Crystal record: LiEu2Sn7 (P-4m2)

The starting structure is that of LiEu2Ga7 (P-4m2), with Ga replaced by Sn.

VASP relaxed the atoms and the lattice in PBE+U, with PBE PAW potentials (Li_sv, Sn_d, Eu), a 520 eV cutoff, Gaussian smearing of 0.1 eV, U = 6 eV on Eu f and 4×4×2 k-points along the computed cell's own vectors. The spins are collinear and spin–orbit coupling is left out, so no moment has an orbital part. An atom's moment is the part within a sphere round it, so the atoms' moments needn't add up to the cell's. In a test, a search of spin orders like the one below ended with antiparallel spins for three in four known antiferromagnets, and with parallel ones for seven in eight ferromagnets.

Computing times, on virtual CPUs of a shared server
Method | k-points | Work | Runs | Total CPU time
PBE+U (VASP) | 4×4×2 | 1 cell of 20 atoms, relaxed | 8 | 32 h
A total includes any relaxation, mostly from another method's geometry, and further runs for band edges, spin states, other properties or references, whose cells and meshes can differ.

A machine-learned potential finds that the relaxed structure, once disturbed, distorts and gains about 97 meV per atom or more. The atoms moved far, or the cell changed much in shape, as it relaxed. So its bonds may not be those of the starting structure. The PBE+U formation energy is against the pure elements, each relaxed by the same method, and has no fitted corrections. In a test on known compounds, such values lay typically 0.05 eV per atom from measured enthalpies, and over 0.18 in one case of ten. It doesn't show whether the crystal is stable against other compounds.

The crystal is tetragonal (P-4m2). Its 20-atom cell in POSCAR format:
LiEu2Sn7
1.0
-4.572 -4.572 0
-4.572 4.572 0
0 0 -14.4434
Li Sn Eu
2 14 4
Direct
0 0 0.5
0.5 0.5 0.5
0.75 0.25 0.6348
0.75 0.75 0.1577
0.75 0.75 0.3652
0.75 0.25 0.8423
0.5 0 0
0.5 0 0.5
0 0 0
0.25 0.75 0.6348
0.25 0.25 0.1577
0.25 0.25 0.3652
0.25 0.75 0.8423
0 0.5 0
0 0.5 0.5
0.5 0.5 0
0.75 0.75 0.7317
0.75 0.25 0.2683
0.25 0.25 0.7317
0.25 0.75 0.2683

Spin moments in μB, in the same order of atoms:
PBE+U: 0.00 0.00 0.00 0.00 0.00 0.00 0.00 0.00 0.00 0.00 0.00 0.00 0.00 0.00 0.00 0.00 6.76 6.76 −6.76 −6.76

Property | Method and value
Net spin moment of the 20-atom cell | PBE+U gives 0.00 μB
Formation energy | PBE+U gives −0.302 eV/atom
Volume | PBE+U gives 30.19 Å³ per atom

In PBE+U the state given has antiparallel spins that cancel, and no gap or one of under 0.1 eV. Its spins started with sizes of 7 μB on Eu. The cell was doubled to hold this order. The crystal was first relaxed from a start with parallel spins, and two other patterns of signs were then tried at that geometry. The lower lay 2 meV per atom of Eu below the first state, so it was relaxed in its turn and is the one given. The first had parallel spins, with a net moment of 28.54 μB for this cell. So small a difference leaves the true order open. The relaxation kept the symmetry of the atoms and their starting spins. Any distortions of under 0.02 Å were then averaged out.